Relaxed structures: Ti3Mn2Fe

Biaxial strain was applied to Ti3Mn2Fe in the (001) plane. Positive strain is tensile. The atoms and the rest of the lattice relaxed, so that the only stress is the imposed one.

Ti3Mn2Fe (P4/mmm), spin-polarized, relaxed in GAM (VASP) (doubtful):
{"group": "P4/mmm", "cell": {"a": 3.052, "c": 9.254}, "sites": [["Fe", "1d", 0.5, 0.5, 0.5], ["Mn", "2h", 0.5, 0.5, 0.1678], ["Ti", "1a", 0, 0, 0], ["Ti", "2g", 0, 0, 0.338]]}

Ti3Mn2Fe (P4/mmm), -3% biaxial strain in the (001) plane, spin-polarized, relaxed in PBEsol (our DFT code):
{"group": "P4/mmm", "cell": {"a": 2.845, "c": 8.994}, "sites": [["Fe", "1d", 0.5, 0.5, 0.5], ["Mn", "2h", 0.5, 0.5, 0.1677], ["Ti", "1a", 0, 0, 0], ["Ti", "2g", 0, 0, 0.3339]]}

Ti3Mn2Fe (P4/mmm), -3% biaxial strain in the (001) plane, spin-polarized, relaxed in r2SCAN (our DFT code) (doubtful):
{"group": "P4/mmm", "cell": {"a": 2.912, "c": 9.116}, "sites": [["Fe", "1d", 0.5, 0.5, 0.5], ["Mn", "2h", 0.5, 0.5, 0.1679], ["Ti", "1a", 0, 0, 0], ["Ti", "2g", 0, 0, 0.3376]]}

Ti3Mn2Fe (P4/mmm), -1.5% biaxial strain in the (001) plane, spin-polarized, relaxed in PBEsol (our DFT code):
{"group": "P4/mmm", "cell": {"a": 2.889, "c": 8.896}, "sites": [["Fe", "1d", 0.5, 0.5, 0.5], ["Mn", "2h", 0.5, 0.5, 0.1677], ["Ti", "1a", 0, 0, 0], ["Ti", "2g", 0, 0, 0.3337]]}

Ti3Mn2Fe (P4/mmm), -1.5% biaxial strain in the (001) plane, spin-polarized, relaxed in r2SCAN (our DFT code) (doubtful):
{"group": "P4/mmm", "cell": {"a": 2.957, "c": 9.041}, "sites": [["Fe", "1d", 0.5, 0.5, 0.5], ["Mn", "2h", 0.5, 0.5, 0.1673], ["Ti", "1a", 0, 0, 0], ["Ti", "2g", 0, 0, 0.3374]]}

Ti3Mn2Fe (P4/mmm), +1.5% biaxial strain in the (001) plane, spin-polarized, relaxed in PBEsol (our DFT code):
{"group": "P4/mmm", "cell": {"a": 2.977, "c": 8.736}, "sites": [["Fe", "1d", 0.5, 0.5, 0.5], ["Mn", "2h", 0.5, 0.5, 0.1672], ["Ti", "1a", 0, 0, 0], ["Ti", "2g", 0, 0, 0.3335]]}

Ti3Mn2Fe (P4/mmm), +1.5% biaxial strain in the (001) plane, spin-polarized, relaxed in r2SCAN (our DFT code) (doubtful):
{"group": "P4/mmm", "cell": {"a": 3.047, "c": 8.989}, "sites": [["Fe", "1d", 0.5, 0.5, 0.5], ["Mn", "2h", 0.5, 0.5, 0.1663], ["Ti", "1a", 0, 0, 0], ["Ti", "2g", 0, 0, 0.3379]]}

Ti3Mn2Fe (P4/mmm), +3% biaxial strain in the (001) plane, spin-polarized, relaxed in PBEsol (our DFT code):
{"group": "P4/mmm", "cell": {"a": 3.021, "c": 8.66}, "sites": [["Fe", "1d", 0.5, 0.5, 0.5], ["Mn", "2h", 0.5, 0.5, 0.167], ["Ti", "1a", 0, 0, 0], ["Ti", "2g", 0, 0, 0.3333]]}

Ti3Mn2Fe (P4/mmm), +3% biaxial strain in the (001) plane, spin-polarized, relaxed in GAM (VASP) (doubtful):
{"group": "P4/mmm", "cell": {"a": 3.146, "c": 9.145}, "sites": [["Fe", "1d", 0.5, 0.5, 0.5], ["Mn", "2h", 0.5, 0.5, 0.1674], ["Ti", "1a", 0, 0, 0], ["Ti", "2g", 0, 0, 0.3389]]}

Ti3Mn2Fe (P4/mmm), +3% biaxial strain in the (001) plane, spin-polarized, relaxed in r2SCAN (our DFT code) (doubtful):
{"group": "P4/mmm", "cell": {"a": 3.092, "c": 9.059}, "sites": [["Fe", "1d", 0.5, 0.5, 0.5], ["Mn", "2h", 0.5, 0.5, 0.1664], ["Ti", "1a", 0, 0, 0], ["Ti", "2g", 0, 0, 0.3396]]}

Ti3Mn2Fe (P4/mmm), +3% biaxial strain in the (001) plane, other dimensions held, spin-polarized, relaxed in PBEsol (our DFT code):
{"group": "P4/mmm", "cell": {"a": 3.021, "c": 8.817}, "sites": [["Fe", "1d", 0.5, 0.5, 0.5], ["Mn", "2h", 0.5, 0.5, 0.1671], ["Ti", "1a", 0, 0, 0], ["Ti", "2g", 0, 0, 0.3337]]}

Ti3Mn2Fe (P4/mmm), +3% biaxial strain in the (001) plane, other dimensions held, spin-polarized, relaxed in r2SCAN (our DFT code) (doubtful):
{"group": "P4/mmm", "cell": {"a": 3.092, "c": 9.02}, "sites": [["Fe", "1d", 0.5, 0.5, 0.5], ["Mn", "2h", 0.5, 0.5, 0.1661], ["Ti", "1a", 0, 0, 0], ["Ti", "2g", 0, 0, 0.3392]]}
